Ti2W2C3 (R-3m)

Ti2W2C3 was modelled from Zr2Mo2C3 (R-3m; itself made from Nb4C3 by substitution) by replacing Zr by Ti, then replacing Mo by W.

Method
r2SCAN: meta-GGA DFT (our DFT code), gave the structure
HSE06: hybrid DFT (our DFT code), relaxed for itself
PBEsol: plane-wave DFT (our DFT code), relaxed for itself
PET-OMat-S: machine-learned potential, relaxed for itself

Computing times, on virtual CPUs of a shared Intel Xeon server
Method | k-points | One run
r2SCAN (our DFT code) | 14×14×14 | 2.6 min on 1 CPU
r2SCAN (VASP) | 14×14×14 | not given
PBEsol (our DFT code) | 14×14×14 | 1.7 min on 1 CPU
MS1 (VASP) | 14×14×14 | not given
r2SCAN+D3(BJ) (our DFT code) | 14×14×14 | 2 min on 1 CPU
HSE06 (our DFT code) | 11×11×11 | 46 s on 12 CPUs
PET-OMat-S | n/a | under 1 s on 1 CPU
PBEsol+DMFT (w2dynamics) | 12×12×12 | not given
One run is the wall time to compute the 7-atom cell from scratch, at fixed geometry with those k-points, plus any analysis of its bands, orbitals and charges, which differs between methods. DMFT's k-points and times are for primitive cells, which can have fewer atoms, and one run covers its bands and all the iterations of its loop.

The formation energy's elemental references include diamond-cubic C. HSE06 tends to make a metal's bands too wide and its moments too large, so a GGA is often nearer to measurement. The density of states is a broadened average over interpolated bands, and can be 20% or more from the value at the Fermi level itself.

Structure
The crystal is trigonal (R-3m). Its primitive cell in fractional coordinates:
a, b, c = 3.068, 3.068, 10.004 Å; α, β, γ = 90°, 98.82°, 120°
C 0.4927 0.2463 0.739
C 0 0 0
C 0.5073 0.7537 0.261
Ti 0.2472 0.1236 0.3708
Ti 0.7528 0.8764 0.6292
W 0.7581 0.379 0.1371
W 0.2419 0.621 0.8629

Properties
Property | Method and value
Formation energy (eV/atom) | r2SCAN gives −0.364, HSE06 gives −0.332, PBEsol gives −0.364, PET-OMat-S gives −0.288
Volume per atom (Å³) | r2SCAN gives 11.47, HSE06 gives 11.31, PBEsol gives 11.26, PET-OMat-S gives 11.56
Density of states at E_F (states/eV per atom) | r2SCAN gives 0.49, HSE06 gives 0.42, PBEsol gives 0.47
Highest phonon at Γ (cm⁻¹) | PBEsol gives 711, PET-OMat-S gives 671

It has no band gap in r2SCAN, and the states at the Fermi level are mainly Ti d and W d. It has none in HSE06 either. Dynamical mean-field theory (PBEsol+DMFT in w2dynamics; U = 3.7 eV and J = 0.57 eV on Ti d) describes the paramagnet at 600 K. Such results depend on U and J. The paramagnet is a Fermi liquid. It has a mass enhancement of 1.1 and no large unscreened d moment.

Stability
At 0 K, PBEsol finds it unstable against strain.